Crystal record: TiIr3O8 (R-3)

TiIr3O8 was built from NbIr3O8 (R-3; itself made from IrO2 by substitution) by replacing Nb by Ti.

Method
VASP relaxed the cell in PBEsol, with PBE PAW potentials (O, Ti_sv, Ir), a 520 eV cutoff, Gaussian smearing of 0.1 eV. A copy was also relaxed with the machine-learned potential MACE-MPA-0.

Computing times, on virtual CPUs of a shared server
Method | k-points | One run
PBEsol (VASP) | 6×6×6 | 3.5 min on 1 CPU
MACE-MPA-0 | n/a | under 1 s on 1 CPU
One run is the wall time to compute the 12-atom cell from scratch, at fixed geometry with those k-points, plus any analysis of its bands, orbitals and charges, which differs between methods.

The density of states is a broadened average over interpolated bands, and can be 20% or more from the value at the Fermi level itself.

Properties
Property | PBEsol | MACE-MPA-0
Formation energy (eV/atom) | −1.346 | n/a
Volume per atom (Å³) | 9.63 | 10.16
Bulk modulus (GPa) | n/a | 259
Density of states within 0.4 eV of E_F (states/eV per atom) | 0.45 | n/a

It has no band gap in PBEsol, and the states at the Fermi level are mainly Ir d and O p.

Stability
At 0 K, MACE-MPA-0 finds no imaginary vibration at the zone centre.

Structure
The crystal is trigonal (R-3). Its primitive cell in POSCAR format:
TiIr3O8
1.0
3.4504 -1.9921 -2.8019
-3.4504 -1.9921 -2.8019
0 3.9842 -2.8019
O Ti Ir
8 1 3
Direct
0.1534 0.1534 0.1534
0.8487 0.6494 0.3501
0.3501 0.8487 0.6494
0.6494 0.3501 0.8487
0.8466 0.8466 0.8466
0.1513 0.3506 0.6499
0.6499 0.1513 0.3506
0.3506 0.6499 0.1513
0.5 0.5 0.5
0.5 0 0
0 0.5 0
0 0 0.5